Relaxed structures: Ga6Al2P7As

Biaxial strain was applied to Ga6Al2P7As in the (0001) plane. Positive strain is tensile. Indices refer to the conventional cell of the ordered crystal (P3m1). The atoms and the rest of the lattice relaxed, so that the only stress is the imposed one.

Ga6Al2P7As (P3m1), +0.75% biaxial strain in the (0001) plane, relaxed in r2SCAN (VASP):
{"group": "P3m1", "cell": {"a": 3.893, "c": 25.412}, "sites": [["Al", "1a", 0, 0, 0.6249], ["Al", "1b", "1/3", "2/3", 0.9974], ["As", "1a", 0, 0, 0.0318], ["Ga", "1a", 0, 0, 0.1284], ["Ga", "1a", 0, 0, 0.3763], ["Ga", "1a", 0, 0, 0.8729], ["Ga", "1b", "1/3", "2/3", 0.2522], ["Ga", "1b", "1/3", "2/3", 0.5003], ["Ga", "1b", "1/3", "2/3", 0.7488], ["P", "1a", 0, 0, 0.283], ["P", "1a", 0, 0, 0.5313], ["P", "1a", 0, 0, 0.7796], ["P", "1b", "1/3", "2/3", 0.1589], ["P", "1b", "1/3", "2/3", 0.407], ["P", "1b", "1/3", "2/3", 0.6553], ["P", "1b", "1/3", "2/3", 0.9039]]}

Ga6Al2P7As (P3m1), +0.75% biaxial strain in the (0001) plane, relaxed in PBEsol (VASP):
{"group": "P3m1", "cell": {"a": 3.886, "c": 25.352}, "sites": [["Al", "1a", 0, 0, 0.6248], ["Al", "1b", "1/3", "2/3", 0.9972], ["As", "1a", 0, 0, 0.0321], ["Ga", "1a", 0, 0, 0.1288], ["Ga", "1a", 0, 0, 0.3764], ["Ga", "1a", 0, 0, 0.8727], ["Ga", "1b", "1/3", "2/3", 0.2525], ["Ga", "1b", "1/3", "2/3", 0.5002], ["Ga", "1b", "1/3", "2/3", 0.7488], ["P", "1a", 0, 0, 0.283], ["P", "1a", 0, 0, 0.5311], ["P", "1a", 0, 0, 0.7794], ["P", "1b", "1/3", "2/3", 0.1591], ["P", "1b", "1/3", "2/3", 0.4069], ["P", "1b", "1/3", "2/3", 0.6554], ["P", "1b", "1/3", "2/3", 0.9035]]}

Ga6Al2P7As (P3m1), +1.5% biaxial strain in the (0001) plane, relaxed in r2SCAN (VASP):
{"group": "P3m1", "cell": {"a": 3.922, "c": 25.346}, "sites": [["Al", "1a", 0, 0, 0.6251], ["Al", "1b", "1/3", "2/3", 0.9975], ["As", "1a", 0, 0, 0.0315], ["Ga", "1a", 0, 0, 0.1285], ["Ga", "1a", 0, 0, 0.3765], ["Ga", "1a", 0, 0, 0.8731], ["Ga", "1b", "1/3", "2/3", 0.2523], ["Ga", "1b", "1/3", "2/3", 0.5006], ["Ga", "1b", "1/3", "2/3", 0.7489], ["P", "1a", 0, 0, 0.2828], ["P", "1a", 0, 0, 0.5313], ["P", "1a", 0, 0, 0.7795], ["P", "1b", "1/3", "2/3", 0.1586], ["P", "1b", "1/3", "2/3", 0.4069], ["P", "1b", "1/3", "2/3", 0.6551], ["P", "1b", "1/3", "2/3", 0.9038]]}

Ga6Al2P7As (P3m1), +1.5% biaxial strain in the (0001) plane, relaxed in PBEsol (VASP):
{"group": "P3m1", "cell": {"a": 3.915, "c": 25.277}, "sites": [["Al", "1a", 0, 0, 0.625], ["Al", "1b", "1/3", "2/3", 0.9974], ["As", "1a", 0, 0, 0.0318], ["Ga", "1a", 0, 0, 0.1289], ["Ga", "1a", 0, 0, 0.3766], ["Ga", "1a", 0, 0, 0.8729], ["Ga", "1b", "1/3", "2/3", 0.2526], ["Ga", "1b", "1/3", "2/3", 0.5005], ["Ga", "1b", "1/3", "2/3", 0.7489], ["P", "1a", 0, 0, 0.2829], ["P", "1a", 0, 0, 0.531], ["P", "1a", 0, 0, 0.7792], ["P", "1b", "1/3", "2/3", 0.1589], ["P", "1b", "1/3", "2/3", 0.4068], ["P", "1b", "1/3", "2/3", 0.6552], ["P", "1b", "1/3", "2/3", 0.9034]]}

Ga6Al2P7As (P3m1), +2.25% biaxial strain in the (0001) plane, relaxed in r2SCAN (VASP):
{"group": "P3m1", "cell": {"a": 3.951, "c": 25.281}, "sites": [["Al", "1a", 0, 0, 0.6253], ["Al", "1b", "1/3", "2/3", 0.9977], ["As", "1a", 0, 0, 0.0312], ["Ga", "1a", 0, 0, 0.1286], ["Ga", "1a", 0, 0, 0.3766], ["Ga", "1a", 0, 0, 0.8733], ["Ga", "1b", "1/3", "2/3", 0.2524], ["Ga", "1b", "1/3", "2/3", 0.5008], ["Ga", "1b", "1/3", "2/3", 0.749], ["P", "1a", 0, 0, 0.2826], ["P", "1a", 0, 0, 0.5312], ["P", "1a", 0, 0, 0.7793], ["P", "1b", "1/3", "2/3", 0.1585], ["P", "1b", "1/3", "2/3", 0.4068], ["P", "1b", "1/3", "2/3", 0.655], ["P", "1b", "1/3", "2/3", 0.9037]]}

Ga6Al2P7As (P3m1), +2.25% biaxial strain in the (0001) plane, relaxed in PBEsol (VASP):
{"group": "P3m1", "cell": {"a": 3.944, "c": 25.207}, "sites": [["Al", "1a", 0, 0, 0.6253], ["Al", "1b", "1/3", "2/3", 0.9976], ["As", "1a", 0, 0, 0.0315], ["Ga", "1a", 0, 0, 0.129], ["Ga", "1a", 0, 0, 0.3768], ["Ga", "1a", 0, 0, 0.8731], ["Ga", "1b", "1/3", "2/3", 0.2528], ["Ga", "1b", "1/3", "2/3", 0.5007], ["Ga", "1b", "1/3", "2/3", 0.7491], ["P", "1a", 0, 0, 0.2827], ["P", "1a", 0, 0, 0.5309], ["P", "1a", 0, 0, 0.7791], ["P", "1b", "1/3", "2/3", 0.1587], ["P", "1b", "1/3", "2/3", 0.4067], ["P", "1b", "1/3", "2/3", 0.655], ["P", "1b", "1/3", "2/3", 0.9033]]}

Ga6Al2P7As (P3m1), +2.25% biaxial strain in the (0001) plane, other dimensions held, relaxed in r2SCAN (VASP):
{"group": "P3m1", "cell": {"a": 3.951, "c": 25.49}, "sites": [["Al", "1a", 0, 0, 0.6252], ["Al", "1b", "1/3", "2/3", 0.9975], ["As", "1a", 0, 0, 0.0313], ["Ga", "1a", 0, 0, 0.1284], ["Ga", "1a", 0, 0, 0.3765], ["Ga", "1a", 0, 0, 0.8731], ["Ga", "1b", "1/3", "2/3", 0.2524], ["Ga", "1b", "1/3", "2/3", 0.5006], ["Ga", "1b", "1/3", "2/3", 0.7489], ["P", "1a", 0, 0, 0.2828], ["P", "1a", 0, 0, 0.5313], ["P", "1a", 0, 0, 0.7794], ["P", "1b", "1/3", "2/3", 0.1586], ["P", "1b", "1/3", "2/3", 0.4069], ["P", "1b", "1/3", "2/3", 0.6552], ["P", "1b", "1/3", "2/3", 0.9038]]}

Ga6Al2P7As (P3m1), +2.25% biaxial strain in the (0001) plane, other dimensions held, relaxed in PBEsol (VASP):
{"group": "P3m1", "cell": {"a": 3.944, "c": 25.429}, "sites": [["Al", "1a", 0, 0, 0.6251], ["Al", "1b", "1/3", "2/3", 0.9974], ["As", "1a", 0, 0, 0.0317], ["Ga", "1a", 0, 0, 0.1288], ["Ga", "1a", 0, 0, 0.3766], ["Ga", "1a", 0, 0, 0.8729], ["Ga", "1b", "1/3", "2/3", 0.2526], ["Ga", "1b", "1/3", "2/3", 0.5005], ["Ga", "1b", "1/3", "2/3", 0.7489], ["P", "1a", 0, 0, 0.2829], ["P", "1a", 0, 0, 0.531], ["P", "1a", 0, 0, 0.7792], ["P", "1b", "1/3", "2/3", 0.1589], ["P", "1b", "1/3", "2/3", 0.4068], ["P", "1b", "1/3", "2/3", 0.6552], ["P", "1b", "1/3", "2/3", 0.9034]]}
